Crystal record: RbAg3Br6 (Cmmm)

RbAg3Br6 was derived from RbAg3Cl6 (Cmmm) by replacing Cl by Br.

How was it computed?
Structure relaxed by r2SCAN in the program VASP. Relaxed separately: PBEsol (GPAW) and the machine-learned potential PET-MAD-S 1.6.

Computing times, on virtual CPUs of a shared Intel Xeon server
Method | k-points | One run
r2SCAN (VASP) | 5×5×9 | not given
PBEsol (GPAW) | 5×5×9 | 2.9 min on 6 CPUs
PET-MAD-S 1.6 | n/a | under 1 s on 1 CPU
One run is the wall time to compute the 10-atom cell from scratch, at fixed geometry with those k-points, plus any analysis of its bands, orbitals and charges, which differs between methods.

A machine-learned potential finds that this structure, once disturbed, distorts and gains at least 17 meV per atom. The formation energy's elemental references include the Br2 molecule. The density of states is a broadened average over interpolated bands, and can be 20% or more from the value at the Fermi level itself.

What does the calculation predict?
Formation energy (eV/atom): r2SCAN gives −0.796, PBEsol gives −0.681, PET-MAD-S 1.6 gives −0.797
Volume per atom (Å³): r2SCAN gives 30.73, PBEsol gives 29.55, PET-MAD-S 1.6 gives 30.95
Density of states at E_F (states/eV per atom): r2SCAN gives 0.37, PBEsol gives 0.35

It has no band gap in r2SCAN, and the states at the Fermi level are mainly Br p and Ag d.

What is known of its stability?
At 0 K, PET-MAD-S 1.6 finds it unstable, with imaginary vibration at the zone centre (down to 37i cm⁻¹).

Where are the atoms?
The crystal is orthorhombic (Cmmm). Its primitive cell in JSON:
{"lattice_angstrom": [[4.8961, -7.2427, 0.0], [4.8961, 7.2427, 0.0], [0.0, 0.0, 4.3326]], "species": ["Br", "Br", "Br", "Br", "Br", "Br", "Rb", "Ag", "Ag", "Ag"], "fractional": [[0.8168, 0.1832, 0.5], [0.1832, 0.8168, 0.5], [0.8125, 0.5635, 0.0], [0.1875, 0.4365, 0.0], [0.5635, 0.8125, 0.0], [0.4365, 0.1875, 0.0], [0.0, 0.0, 0.0], [0.5, 0.5, 0.0], [0.0, 0.5, 0.5], [0.5, 0.0, 0.5]]}